Relaxed structures: Mg2Cd3S3Te2

In Mg2Cd3S3Te2, every Mg atom was replaced by Zn or Hg. Each began in the structure of Mg2Cd3S3Te2, and the atoms and the lattice relaxed within its symmetry.

Mg2Cd3S3Te2 (R3m), relaxed in r2SCAN (our DFT code):
{"group": "R3m", "cell": {"a": 4.298, "c": 52.899}, "sites": [["Cd", "3a", 0, 0, 0.2001], ["Cd", "3a", 0, 0, 0.596], ["Cd", "3a", 0, 0, 0.8049], ["Mg", "3a", 0, 0, 0.0039], ["Mg", "3a", 0, 0, 0.3958], ["S", "3a", 0, 0, 0.0502], ["S", "3a", 0, 0, 0.2483], ["S", "3a", 0, 0, 0.8527], ["Te", "3a", 0, 0, 0.4486], ["Te", "3a", 0, 0, 0.6495]]}

Mg2Cd3S3Te2 (R3m), relaxed in PBEsol (our DFT code):
{"group": "R3m", "cell": {"a": 4.265, "c": 52.544}, "sites": [["Cd", "3a", 0, 0, 0.2], ["Cd", "3a", 0, 0, 0.5956], ["Cd", "3a", 0, 0, 0.8051], ["Mg", "3a", 0, 0, 0.0039], ["Mg", "3a", 0, 0, 0.396], ["S", "3a", 0, 0, 0.0505], ["S", "3a", 0, 0, 0.2482], ["S", "3a", 0, 0, 0.8528], ["Te", "3a", 0, 0, 0.4489], ["Te", "3a", 0, 0, 0.649]]}

Mg2Cd3S3Te2 (R3m), relaxed in LDA (SIESTA):
{"group": "R3m", "cell": {"a": 4.248, "c": 52.193}, "sites": [["Cd", "3a", 0, 0, 0.1946], ["Cd", "3a", 0, 0, 0.4047], ["Cd", "3a", 0, 0, 0.8001], ["Mg", "3a", 0, 0, 0.6039], ["Mg", "3a", 0, 0, 0.9964], ["S", "3a", 0, 0, 0.1468], ["S", "3a", 0, 0, 0.7518], ["S", "3a", 0, 0, 0.9495], ["Te", "3a", 0, 0, 0.3513], ["Te", "3a", 0, 0, 0.5509]]}

Zn2Cd3S3Te2 (R3m), relaxed in PBEsol (our DFT code):
{"group": "R3m", "cell": {"a": 4.171, "c": 51.643}, "sites": [["Cd", "3a", 0, 0, 0.2005], ["Cd", "3a", 0, 0, 0.5986], ["Cd", "3a", 0, 0, 0.8033], ["S", "3a", 0, 0, 0.0496], ["S", "3a", 0, 0, 0.2493], ["S", "3a", 0, 0, 0.8515], ["Te", "3a", 0, 0, 0.4452], ["Te", "3a", 0, 0, 0.6528], ["Zn", "3a", 0, 0, 0.0048], ["Zn", "3a", 0, 0, 0.3944]]}

Hg2Cd3S3Te2 (R3m), relaxed in PBEsol (our DFT code):
{"group": "R3m", "cell": {"a": 4.31, "c": 53.104}, "sites": [["Cd", "3a", 0, 0, 0.194], ["Cd", "3a", 0, 0, 0.4058], ["Cd", "3a", 0, 0, 0.8002], ["Hg", "3a", 0, 0, 0.6022], ["Hg", "3a", 0, 0, 0.9969], ["S", "3a", 0, 0, 0.1467], ["S", "3a", 0, 0, 0.7524], ["S", "3a", 0, 0, 0.9497], ["Te", "3a", 0, 0, 0.3528], ["Te", "3a", 0, 0, 0.5493]]}

Hg2Cd3S3Te2 (R3m), relaxed in LDA (SIESTA):
{"group": "R3m", "cell": {"a": 4.285, "c": 52.89}, "sites": [["Cd", "3a", 0, 0, 0.1997], ["Cd", "3a", 0, 0, 0.5936], ["Cd", "3a", 0, 0, 0.8065], ["Hg", "3a", 0, 0, 0.0032], ["Hg", "3a", 0, 0, 0.3978], ["S", "3a", 0, 0, 0.0505], ["S", "3a", 0, 0, 0.2474], ["S", "3a", 0, 0, 0.8536], ["Te", "3a", 0, 0, 0.451], ["Te", "3a", 0, 0, 0.6467]]}
